Relaxed structures from a DFT study of Sn on S's site in MoS2 (P63/mmc)

They can include metastable forms and reference structures, such as a clean host or a free molecule. Learned potentials proposed many of the starting structures, and made any amorphous part.

A periodic cell (Mo38S75Sn, charge +1, atomic moments summing to 0.8 μB), relaxed in r2SCAN+rVV10:
114
Lattice="-11.1062 -8.2442 0 1.5866 -13.7404 0 -3.1732 -5.4962 12.4361" pbc="T T T"
S -7.927 -21.074 1.527
S -9.521 -18.314 1.532
S -6.34 -18.316 1.537
S -7.931 -15.57 1.546
S -4.758 -15.57 1.548
S -1.589 -15.578 1.542
S -9.52 -12.83 1.548
S -6.348 -12.826 1.548
S -3.18 -12.823 1.542
S -0.008 -12.829 1.529
S -11.108 -10.087 1.535
S -7.932 -10.083 1.541
S -4.764 -10.075 1.545
S -1.595 -10.072 1.536
S -6.342 -7.328 1.539
S -3.175 -7.327 1.545
S -0.004 -7.327 1.544
S -4.758 -4.58 1.546
S -1.589 -4.584 1.546
Mo -9.52 -20.156 3.07
Mo -6.34 -20.147 3.087
Mo -7.925 -17.405 3.092
Mo -4.757 -17.403 3.1
Mo -9.521 -14.662 3.103
Mo -6.346 -14.656 3.104
Mo -3.172 -14.655 3.101
Mo 0.001 -14.666 3.089
Mo -11.108 -11.914 3.1
Mo -7.934 -11.912 3.103
Mo -4.763 -11.908 3.102
Mo -1.595 -11.902 3.088
Mo -9.523 -9.171 3.087
Mo -6.351 -9.16 3.099
Mo -3.178 -9.159 3.099
Mo -0.01 -9.161 3.092
Mo -4.76 -6.412 3.101
Mo -1.589 -6.413 3.103
Mo -3.174 -3.666 3.102
S -7.929 -21.072 4.624
S -9.521 -18.326 4.63
S -0.004 -12.826 4.626
S -6.34 -18.319 4.651
S -3.172 -18.32 4.657
S -11.109 -15.577 4.656
S -7.931 -15.577 4.657
S -4.756 -15.571 4.658
S -1.584 -15.573 4.654
S -9.521 -12.83 4.658
S -6.347 -12.824 4.66
S -3.174 -12.821 4.654
S -11.107 -10.083 4.65
S -7.938 -10.077 4.653
S -4.765 -10.073 4.656
S -1.595 -10.075 4.651
S -6.349 -7.326 4.652
S -3.177 -7.329 4.657
S -1.587 -4.583 4.658
Sn -9.514 -20.171 7.01
S -11.085 -22.849 7.81
S -6.375 -20.147 7.804
S -11.086 -17.459 7.815
S -7.959 -17.463 7.814
S -4.776 -17.416 7.792
S -1.585 -17.399 7.779
S -12.687 -14.664 7.781
S -9.522 -14.662 7.782
S -6.354 -14.668 7.778
S -3.174 -14.657 7.784
S -11.107 -11.89 7.787
S -7.938 -11.9 7.776
S -4.756 -11.911 7.78
S -1.558 -11.899 7.802
S -6.345 -9.159 7.786
S -3.157 -9.171 7.795
S -9.54 -9.11 7.81
S -4.761 -6.416 7.783
Mo -3.172 -18.322 9.335
Mo -11.103 -15.58 9.341
Mo -7.938 -15.582 9.339
Mo -4.764 -15.574 9.334
Mo -1.587 -15.569 9.34
Mo -12.691 -12.823 9.332
Mo -9.52 -12.822 9.331
Mo -6.351 -12.827 9.327
Mo -3.174 -12.825 9.342
Mo -7.933 -10.071 9.341
Mo -4.759 -10.08 9.337
Mo -6.346 -7.329 9.345
Mo -3.17 -7.33 9.336
Mo -9.52 -23.795 9.353
Mo -11.122 -21.044 9.415
Mo -7.916 -21.049 9.417
Mo -12.68 -18.335 9.366
Mo -9.523 -18.343 9.428
Mo -6.36 -18.335 9.364
S -11.115 -22.908 10.924
S -7.924 -22.911 10.926
S -12.717 -20.159 10.938
S -9.52 -20.163 10.944
S -6.323 -20.156 10.939
S -11.109 -17.392 10.937
S -7.932 -17.393 10.935
S -4.755 -17.403 10.893
S -1.586 -17.405 10.888
S -12.69 -14.655 10.889
S -9.519 -14.654 10.888
S -6.352 -14.656 10.887
S -3.178 -14.661 10.891
S -11.105 -11.908 10.887
S -7.932 -11.91 10.887
S -4.769 -11.915 10.89
S -6.344 -9.165 10.893
S -3.179 -9.16 10.896
S -4.753 -6.413 10.892

A periodic cell (Mo18S35Sn, charge +2), relaxed in HSE06:
54
Lattice="9.5196 0 0 4.7598 8.2442 0 0 0 12.4361" pbc="T T T"
S 1.599 0.912 1.544
S 4.767 0.913 1.547
S 3.186 3.667 1.539
S 6.343 3.661 1.538
S 9.526 3.67 1.542
S 4.76 6.405 1.538
S 7.938 6.412 1.541
S 11.111 6.415 1.547
S 7.93 0.911 1.551
Mo 3.186 1.839 3.075
Mo 6.337 1.84 3.08
Mo 9.522 1.827 3.061
Mo 4.763 4.577 3.081
Mo 7.918 4.579 3.069
Mo 11.125 4.579 3.073
Mo 6.343 7.307 3.071
Mo 9.52 7.322 3.086
Mo 12.701 7.308 3.08
S 1.611 0.9 4.583
S 4.763 0.918 4.618
S 7.925 0.907 4.595
S 3.188 3.668 4.618
S 6.344 3.671 4.62
S 9.522 3.685 4.577
S 4.769 6.4 4.621
S 7.932 6.407 4.615
S 11.114 6.407 4.617
Sn 9.542 1.852 6.677
S 9.511 7.324 7.816
S 3.095 1.838 7.871
S 6.408 1.849 7.869
S 7.954 4.502 7.872
S 11.064 4.507 7.873
S 4.752 4.579 7.893
S 6.289 7.383 7.871
S 12.733 7.379 7.871
Mo 4.757 0.912 9.356
Mo 7.979 0.949 9.448
Mo 3.143 3.651 9.412
Mo 6.373 3.652 9.412
Mo 4.758 6.448 9.411
Mo 7.936 6.416 9.358
Mo 11.097 6.415 9.357
Mo 1.557 0.922 9.466
Mo 9.505 3.645 9.477
S 3.177 1.808 10.945
S 6.34 1.798 10.933
S 4.758 4.584 10.922
S 6.378 7.331 10.948
S 9.516 7.328 10.883
S 12.657 7.343 10.932
S 9.517 1.831 10.994
S 7.944 4.611 10.956
S 11.09 4.601 10.952

A periodic cell (Mo18S35Sn, charge +1, net moment 1 μB), relaxed in HSE06:
54
Lattice="9.5196 0 0 4.7598 8.2442 0 0 0 12.4361" pbc="T T T"
S 1.594 0.91 1.555
S 4.76 0.911 1.563
S 7.926 0.909 1.557
S 3.178 3.664 1.561
S 6.343 3.661 1.559
S 9.522 3.668 1.554
S 4.76 6.406 1.559
S 7.935 6.41 1.563
S 11.105 6.41 1.564
Mo 3.178 1.833 3.095
Mo 6.338 1.833 3.096
Mo 9.518 1.825 3.074
Mo 4.76 4.576 3.1
Mo 7.924 4.574 3.092
Mo 11.113 4.575 3.097
Mo 6.343 7.315 3.093
Mo 9.518 7.323 3.105
Mo 12.694 7.314 3.095
S 1.589 0.912 4.611
S 4.76 0.915 4.636
S 7.932 0.912 4.615
S 3.181 3.664 4.635
S 6.343 3.665 4.635
S 9.518 3.655 4.609
S 4.762 6.405 4.636
S 7.932 6.408 4.635
S 11.109 6.41 4.636
Sn 9.531 1.822 7.023
S 3.147 1.837 7.822
S 6.367 1.84 7.815
S 7.95 4.53 7.835
S 11.085 4.526 7.835
S 4.76 4.575 7.84
S 9.517 7.321 7.81
S 6.323 7.363 7.832
S 12.712 7.356 7.825
Mo 4.764 0.915 9.345
Mo 7.939 6.409 9.347
Mo 11.108 6.409 9.343
Mo 1.609 0.926 9.411
Mo 7.931 0.938 9.391
Mo 6.364 3.648 9.365
Mo 3.163 3.651 9.367
Mo 9.516 3.665 9.43
Mo 4.761 6.431 9.357
S 3.192 1.825 10.918
S 6.339 1.82 10.908
S 9.521 1.822 10.907
S 4.764 4.584 10.885
S 7.93 4.596 10.92
S 11.114 4.593 10.918
S 6.36 7.317 10.906
S 9.522 7.322 10.871
S 12.682 7.327 10.895

A periodic cell (Mo18S35Sn, net moment 2 μB), relaxed in HSE06:
54
Lattice="9.5196 0 0 4.7598 8.2442 0 0 0 12.4361" pbc="T T T"
S 1.59 0.913 1.548
S 3.177 3.662 1.548
S 6.345 3.66 1.546
S 9.522 3.663 1.546
S 4.759 6.407 1.546
S 7.935 6.41 1.548
S 11.106 6.411 1.55
S 4.761 0.91 1.55
S 7.932 0.912 1.55
Mo 3.176 1.83 3.08
Mo 6.339 1.831 3.081
Mo 9.518 1.826 3.078
Mo 4.76 4.575 3.081
Mo 7.925 4.575 3.077
Mo 11.11 4.575 3.08
Mo 6.343 7.316 3.077
Mo 9.517 7.321 3.088
Mo 12.693 7.315 3.08
S 1.593 0.907 4.604
S 4.76 0.914 4.621
S 7.929 0.909 4.608
S 3.181 3.664 4.619
S 6.343 3.664 4.62
S 9.519 3.667 4.601
S 4.762 6.403 4.62
S 7.933 6.407 4.618
S 11.109 6.408 4.62
Sn 9.522 1.832 7.119
S 3.136 1.827 7.834
S 6.384 1.836 7.83
S 7.943 4.547 7.842
S 11.086 4.545 7.837
S 4.759 4.577 7.846
S 6.325 7.347 7.84
S 9.517 7.322 7.827
S 12.717 7.353 7.832
Mo 1.599 0.902 9.427
Mo 4.768 0.919 9.355
Mo 7.946 0.921 9.419
Mo 3.166 3.657 9.368
Mo 6.358 3.656 9.371
Mo 9.516 3.683 9.431
Mo 4.761 6.424 9.371
Mo 7.933 6.411 9.364
Mo 11.114 6.414 9.357
S 3.194 1.831 10.916
S 6.337 1.826 10.913
S 9.525 1.831 10.918
S 4.76 4.577 10.891
S 7.918 4.592 10.925
S 11.122 4.594 10.919
S 6.353 7.308 10.923
S 9.523 7.327 10.88
S 12.686 7.318 10.915

A periodic cell (Mo18S35Sn, charge -2), relaxed in HSE06:
54
Lattice="9.5196 0 0 4.7598 8.2442 0 0 0 12.4361" pbc="T T T"
S 1.587 0.915 1.563
S 4.76 0.912 1.566
S 7.934 0.914 1.564
S 3.174 3.659 1.565
S 6.349 3.658 1.563
S 9.522 3.661 1.562
S 4.76 6.411 1.562
S 7.931 6.408 1.566
S 11.107 6.409 1.564
Mo 3.171 1.827 3.101
Mo 6.343 1.828 3.099
Mo 9.518 1.827 3.102
Mo 4.761 4.577 3.094
Mo 7.931 4.57 3.097
Mo 11.106 4.573 3.099
Mo 6.341 7.323 3.097
Mo 9.518 7.322 3.103
Mo 12.693 7.32 3.096
S 1.579 0.916 4.646
S 4.761 0.91 4.639
S 7.938 0.914 4.646
S 3.183 3.665 4.636
S 6.342 3.663 4.637
S 9.52 3.652 4.643
S 4.76 6.404 4.637
S 7.936 6.409 4.634
S 11.107 6.409 4.637
Sn 9.526 1.836 7.319
S 3.161 1.825 7.806
S 6.357 1.83 7.801
S 4.757 4.575 7.81
S 7.933 4.579 7.821
S 11.098 4.572 7.811
S 6.347 7.322 7.819
S 9.52 7.324 7.834
S 12.697 7.331 7.805
Mo 3.181 3.665 9.338
Mo 6.342 3.664 9.341
Mo 4.761 6.404 9.342
Mo 1.629 0.891 9.371
Mo 4.769 0.926 9.351
Mo 7.908 0.9 9.367
Mo 9.523 3.712 9.374
Mo 7.933 6.411 9.364
Mo 11.121 6.413 9.355
S 9.523 1.831 10.828
S 3.191 1.843 10.886
S 6.338 1.844 10.888
S 4.756 4.572 10.874
S 7.905 4.577 10.889
S 11.131 4.584 10.887
S 6.332 7.302 10.889
S 9.527 7.331 10.877
S 12.704 7.309 10.89

A periodic cell (Mo18S35Sn, charge -1, net moment 1 μB), relaxed in HSE06:
54
Lattice="9.5196 0 0 4.7598 8.2442 0 0 0 12.4361" pbc="T T T"
S 1.589 0.915 1.548
S 4.76 0.911 1.549
S 7.933 0.914 1.547
S 6.348 3.662 1.546
S 9.523 3.662 1.547
S 4.762 6.41 1.546
S 7.934 6.41 1.549
S 11.105 6.41 1.549
S 3.176 3.663 1.55
Mo 3.174 1.829 3.083
Mo 6.34 1.83 3.079
Mo 9.517 1.826 3.082
Mo 4.761 4.577 3.08
Mo 7.929 4.574 3.08
Mo 11.108 4.575 3.082
Mo 6.343 7.32 3.08
Mo 9.518 7.322 3.088
Mo 12.692 7.317 3.078
S 1.588 0.912 4.613
S 4.762 0.914 4.621
S 7.929 0.91 4.613
S 3.182 3.666 4.62
S 6.344 3.664 4.62
S 9.52 3.659 4.613
S 4.761 6.406 4.62
S 7.935 6.409 4.62
S 11.109 6.41 4.621
Sn 9.508 1.797 7.237
S 3.161 1.839 7.823
S 6.354 1.827 7.815
S 7.951 4.545 7.843
S 11.105 4.546 7.833
S 4.764 4.58 7.835
S 9.518 7.322 7.837
S 12.692 7.345 7.822
S 6.336 7.362 7.841
Mo 1.633 0.942 9.408
Mo 4.766 0.923 9.365
Mo 7.901 0.917 9.395
Mo 6.351 3.647 9.36
Mo 3.185 3.659 9.367
Mo 9.547 3.68 9.415
Mo 4.755 6.424 9.356
Mo 7.934 6.41 9.364
Mo 11.116 6.408 9.362
S 3.202 1.842 10.921
S 6.329 1.838 10.912
S 9.519 1.826 10.88
S 4.769 4.587 10.885
S 7.923 4.582 10.909
S 11.13 4.589 10.919
S 6.341 7.318 10.9
S 9.519 7.321 10.883
S 12.694 7.312 10.903

A periodic cell (Mo18S35Sn, charge +2, net moment 2 μB), relaxed in HSE06:
54
Lattice="9.5196 0 0 4.7598 8.2442 0 0 0 12.4361" pbc="T T T"
S 1.605 0.905 1.614
S 4.761 0.915 1.634
S 7.918 0.904 1.614
S 3.176 3.661 1.633
S 6.345 3.661 1.63
S 9.523 3.679 1.612
S 4.762 6.404 1.629
S 7.934 6.409 1.633
S 11.108 6.408 1.634
Mo 9.518 1.827 3.114
Mo 3.172 1.828 3.172
Mo 6.342 1.829 3.171
Mo 4.757 4.572 3.173
Mo 7.926 4.571 3.167
Mo 11.106 4.572 3.172
Mo 6.34 7.318 3.167
Mo 9.517 7.323 3.17
Mo 12.692 7.318 3.17
S 1.557 0.931 4.677
S 4.763 0.914 4.696
S 7.965 0.931 4.676
S 9.52 3.626 4.677
S 3.178 3.664 4.694
S 6.349 3.663 4.695
S 4.763 6.409 4.694
S 7.935 6.41 4.695
S 11.108 6.413 4.696
Sn 9.513 1.818 7.019
S 3.159 1.835 7.764
S 6.353 1.835 7.761
S 4.759 4.574 7.78
S 7.934 4.554 7.769
S 11.104 4.556 7.767
S 6.331 7.333 7.765
S 9.518 7.323 7.762
S 12.704 7.327 7.759
Mo 1.608 0.904 9.317
Mo 4.763 0.921 9.287
Mo 7.932 0.914 9.299
Mo 3.168 3.656 9.302
Mo 6.361 3.654 9.298
Mo 9.522 3.692 9.326
Mo 4.762 6.428 9.295
Mo 7.941 6.414 9.29
Mo 11.113 6.41 9.286
S 3.18 1.824 10.846
S 6.347 1.822 10.836
S 9.521 1.829 10.799
S 4.764 4.584 10.827
S 7.932 4.592 10.848
S 11.109 4.589 10.848
S 6.358 7.322 10.844
S 9.52 7.325 10.818
S 12.687 7.33 10.834

A periodic cell (Mo18S35Sn, charge +2), relaxed in DD-RSH-CAM:
54
Lattice="9.5196 0 0 4.7598 8.2442 0 0 0 12.4361" pbc="T T T"
S 1.599 0.912 1.544
S 4.768 0.914 1.549
S 3.186 3.667 1.541
S 6.343 3.66 1.54
S 9.527 3.67 1.543
S 4.76 6.406 1.54
S 7.939 6.413 1.542
S 11.112 6.416 1.549
S 7.93 0.911 1.553
Mo 3.186 1.838 3.076
Mo 6.336 1.839 3.083
Mo 9.522 1.827 3.063
Mo 4.762 4.576 3.081
Mo 7.918 4.578 3.069
Mo 11.123 4.579 3.075
Mo 6.342 7.307 3.071
Mo 9.519 7.322 3.087
Mo 12.7 7.309 3.083
S 1.611 0.901 4.582
S 4.762 0.918 4.618
S 7.928 0.91 4.596
S 3.188 3.668 4.617
S 6.345 3.673 4.619
S 9.521 3.683 4.577
S 4.77 6.4 4.62
S 7.932 6.407 4.614
S 11.114 6.408 4.617
Sn 9.547 1.851 6.698
S 9.511 7.323 7.818
S 3.097 1.835 7.87
S 6.406 1.85 7.868
S 7.95 4.503 7.872
S 11.062 4.508 7.874
S 4.75 4.577 7.894
S 6.289 7.377 7.869
S 12.734 7.376 7.87
Mo 4.758 0.913 9.354
Mo 7.984 0.951 9.441
Mo 3.142 3.65 9.411
Mo 6.373 3.652 9.412
Mo 4.758 6.448 9.41
Mo 7.935 6.416 9.357
Mo 11.099 6.415 9.356
Mo 1.557 0.916 9.459
Mo 9.5 3.653 9.476
S 3.175 1.806 10.942
S 6.343 1.796 10.93
S 4.756 4.583 10.921
S 6.379 7.331 10.947
S 9.516 7.328 10.881
S 12.657 7.346 10.93
S 9.519 1.832 10.986
S 7.941 4.613 10.957
S 11.091 4.602 10.952

A periodic cell (Mo18S35Sn, charge +1, net moment 1 μB), relaxed in DD-RSH-CAM:
54
Lattice="9.5196 0 0 4.7598 8.2442 0 0 0 12.4361" pbc="T T T"
S 1.595 0.911 1.558
S 4.761 0.912 1.566
S 7.927 0.91 1.56
S 3.178 3.664 1.564
S 6.344 3.662 1.562
S 9.523 3.667 1.559
S 4.761 6.407 1.562
S 7.935 6.41 1.565
S 11.106 6.41 1.567
Mo 3.176 1.831 3.098
Mo 6.337 1.831 3.098
Mo 9.517 1.824 3.079
Mo 4.758 4.575 3.1
Mo 7.924 4.573 3.095
Mo 11.11 4.574 3.1
Mo 6.342 7.315 3.095
Mo 9.516 7.322 3.104
Mo 12.692 7.315 3.098
S 1.588 0.913 4.613
S 4.761 0.916 4.633
S 7.934 0.914 4.616
S 3.182 3.665 4.632
S 6.344 3.665 4.633
S 9.519 3.655 4.613
S 4.763 6.406 4.633
S 7.933 6.408 4.633
S 11.11 6.41 4.633
Sn 9.529 1.82 7.015
S 3.149 1.836 7.821
S 6.366 1.841 7.816
S 7.945 4.534 7.832
S 11.086 4.53 7.833
S 4.76 4.575 7.844
S 9.515 7.319 7.815
S 6.325 7.357 7.831
S 12.71 7.355 7.826
Mo 4.765 0.918 9.343
Mo 7.938 6.408 9.348
Mo 11.11 6.409 9.342
Mo 1.613 0.918 9.41
Mo 7.931 0.937 9.392
Mo 6.365 3.65 9.363
Mo 3.164 3.653 9.364
Mo 9.513 3.673 9.426
Mo 4.763 6.432 9.356
S 3.195 1.827 10.915
S 6.336 1.819 10.908
S 9.522 1.823 10.902
S 4.764 4.584 10.879
S 7.927 4.595 10.921
S 11.115 4.592 10.915
S 6.357 7.313 10.908
S 9.521 7.321 10.868
S 12.682 7.325 10.896

A periodic cell (Mo18S35Sn, net moment 2 μB), relaxed in DD-RSH-CAM:
54
Lattice="9.5196 0 0 4.7598 8.2442 0 0 0 12.4361" pbc="T T T"
S 1.59 0.913 1.548
S 3.177 3.663 1.548
S 6.345 3.659 1.546
S 9.522 3.664 1.546
S 4.759 6.408 1.546
S 7.935 6.41 1.548
S 4.761 0.91 1.55
S 7.932 0.912 1.55
S 11.106 6.411 1.55
Mo 3.176 1.83 3.08
Mo 6.339 1.831 3.081
Mo 9.518 1.826 3.077
Mo 4.76 4.575 3.081
Mo 7.925 4.574 3.076
Mo 11.11 4.575 3.079
Mo 6.342 7.315 3.077
Mo 9.517 7.321 3.088
Mo 12.693 7.314 3.08
S 1.593 0.908 4.603
S 4.76 0.914 4.621
S 7.93 0.91 4.607
S 3.182 3.665 4.619
S 6.343 3.665 4.619
S 9.519 3.666 4.6
S 4.762 6.403 4.619
S 7.933 6.408 4.618
S 11.109 6.408 4.62
Sn 9.522 1.832 7.111
S 3.136 1.826 7.835
S 6.384 1.836 7.831
S 7.943 4.546 7.843
S 11.085 4.545 7.838
S 4.758 4.577 7.847
S 6.324 7.346 7.841
S 9.517 7.322 7.829
S 12.716 7.353 7.833
Mo 1.599 0.901 9.428
Mo 4.768 0.919 9.355
Mo 7.947 0.921 9.42
Mo 3.165 3.656 9.368
Mo 6.358 3.656 9.371
Mo 9.516 3.684 9.433
Mo 4.761 6.424 9.371
Mo 7.933 6.41 9.365
Mo 11.114 6.414 9.358
S 3.194 1.83 10.917
S 6.337 1.826 10.914
S 9.525 1.831 10.917
S 4.759 4.577 10.89
S 7.918 4.592 10.926
S 11.122 4.594 10.92
S 6.353 7.307 10.924
S 9.523 7.327 10.879
S 12.686 7.318 10.915

A periodic cell (Mo18S35Sn, charge -2), relaxed in DD-RSH-CAM:
54
Lattice="9.5196 0 0 4.7598 8.2442 0 0 0 12.4361" pbc="T T T"
S 1.587 0.916 1.564
S 4.76 0.912 1.567
S 7.934 0.915 1.565
S 3.174 3.659 1.568
S 6.35 3.657 1.564
S 9.523 3.661 1.562
S 4.76 6.412 1.564
S 7.93 6.408 1.567
S 11.107 6.409 1.565
Mo 3.171 1.825 3.104
Mo 6.343 1.826 3.101
Mo 9.518 1.828 3.101
Mo 4.762 4.578 3.094
Mo 7.932 4.569 3.099
Mo 11.105 4.574 3.101
Mo 6.341 7.325 3.098
Mo 9.518 7.321 3.105
Mo 12.691 7.321 3.098
S 4.762 0.909 4.643
S 9.521 3.649 4.647
S 3.184 3.665 4.637
S 6.342 3.663 4.638
S 4.76 6.404 4.64
S 7.936 6.41 4.637
S 11.107 6.41 4.641
S 1.576 0.918 4.652
S 7.941 0.916 4.653
Sn 9.528 1.835 7.294
S 3.157 1.825 7.807
S 6.361 1.831 7.8
S 4.756 4.575 7.808
S 7.933 4.575 7.823
S 11.096 4.569 7.812
S 6.344 7.323 7.82
S 9.521 7.325 7.833
S 12.699 7.333 7.805
Mo 4.77 0.929 9.35
Mo 3.181 3.666 9.338
Mo 6.34 3.666 9.341
Mo 4.761 6.401 9.342
Mo 1.624 0.893 9.368
Mo 7.914 0.904 9.362
Mo 9.522 3.707 9.371
Mo 7.932 6.412 9.363
Mo 11.122 6.413 9.354
S 9.523 1.83 10.823
S 3.187 1.84 10.883
S 6.342 1.842 10.884
S 4.755 4.571 10.878
S 7.908 4.576 10.886
S 11.127 4.583 10.885
S 6.332 7.304 10.886
S 9.527 7.332 10.876
S 12.704 7.314 10.886

A periodic cell (Mo18S35Sn, charge -1, net moment 1 μB), relaxed in DD-RSH-CAM:
54
Lattice="9.5196 0 0 4.7598 8.2442 0 0 0 12.4361" pbc="T T T"
S 1.589 0.915 1.548
S 4.76 0.911 1.55
S 7.933 0.914 1.547
S 6.349 3.662 1.546
S 9.523 3.663 1.547
S 4.762 6.41 1.546
S 7.934 6.41 1.55
S 11.105 6.41 1.549
S 3.176 3.663 1.55
Mo 3.174 1.829 3.082
Mo 6.34 1.83 3.079
Mo 9.517 1.826 3.081
Mo 4.761 4.577 3.079
Mo 7.929 4.573 3.08
Mo 11.108 4.575 3.082
Mo 6.343 7.32 3.079
Mo 9.518 7.322 3.088
Mo 12.692 7.317 3.078
S 1.588 0.912 4.613
S 4.762 0.914 4.621
S 7.929 0.91 4.613
S 3.183 3.666 4.619
S 6.344 3.664 4.619
S 9.521 3.659 4.612
S 4.761 6.405 4.619
S 7.935 6.409 4.619
S 11.109 6.41 4.621
Sn 9.508 1.8 7.227
S 3.16 1.839 7.824
S 6.354 1.826 7.816
S 7.951 4.544 7.844
S 11.105 4.546 7.834
S 4.764 4.58 7.837
S 9.518 7.322 7.839
S 12.691 7.345 7.823
S 6.335 7.362 7.842
Mo 1.634 0.941 9.41
Mo 4.766 0.923 9.366
Mo 7.901 0.916 9.395
Mo 6.351 3.647 9.361
Mo 3.184 3.659 9.368
Mo 9.548 3.682 9.416
Mo 4.755 6.424 9.356
Mo 7.934 6.41 9.364
Mo 11.116 6.408 9.363
S 3.202 1.842 10.921
S 6.329 1.838 10.912
S 9.519 1.826 10.878
S 4.769 4.586 10.885
S 7.923 4.582 10.909
S 11.131 4.589 10.92
S 6.341 7.317 10.901
S 9.519 7.321 10.883
S 12.694 7.312 10.904

A periodic cell (Mo18S35Sn, charge +2, net moment 2 μB), relaxed in DD-RSH-CAM:
54
Lattice="9.5196 0 0 4.7598 8.2442 0 0 0 12.4361" pbc="T T T"
S 1.605 0.905 1.613
S 4.761 0.915 1.633
S 7.918 0.904 1.613
S 3.177 3.662 1.633
S 6.345 3.662 1.629
S 9.523 3.679 1.611
S 4.762 6.404 1.629
S 7.934 6.409 1.632
S 11.108 6.408 1.634
Mo 9.518 1.827 3.113
Mo 3.173 1.828 3.172
Mo 6.341 1.829 3.17
Mo 4.757 4.572 3.173
Mo 7.926 4.57 3.166
Mo 11.106 4.573 3.171
Mo 6.34 7.318 3.166
Mo 9.517 7.323 3.17
Mo 12.692 7.318 3.169
S 1.558 0.93 4.673
S 4.763 0.914 4.695
S 7.965 0.931 4.672
S 9.52 3.627 4.673
S 3.179 3.664 4.693
S 6.349 3.663 4.693
S 4.763 6.41 4.693
S 7.935 6.41 4.694
S 11.108 6.413 4.694
Sn 9.513 1.818 7.017
S 3.158 1.834 7.765
S 6.353 1.835 7.762
S 4.759 4.574 7.781
S 7.934 4.554 7.77
S 11.103 4.556 7.768
S 6.331 7.333 7.766
S 9.518 7.322 7.763
S 12.704 7.328 7.761
Mo 1.608 0.904 9.321
Mo 4.763 0.921 9.287
Mo 7.933 0.914 9.302
Mo 3.168 3.656 9.303
Mo 6.362 3.654 9.299
Mo 9.522 3.692 9.33
Mo 4.763 6.429 9.296
Mo 7.94 6.414 9.291
Mo 11.113 6.41 9.287
S 3.18 1.824 10.847
S 6.346 1.822 10.838
S 9.521 1.829 10.801
S 4.764 4.584 10.827
S 7.932 4.592 10.85
S 11.109 4.589 10.849
S 6.358 7.321 10.845
S 9.52 7.325 10.817
S 12.686 7.33 10.835
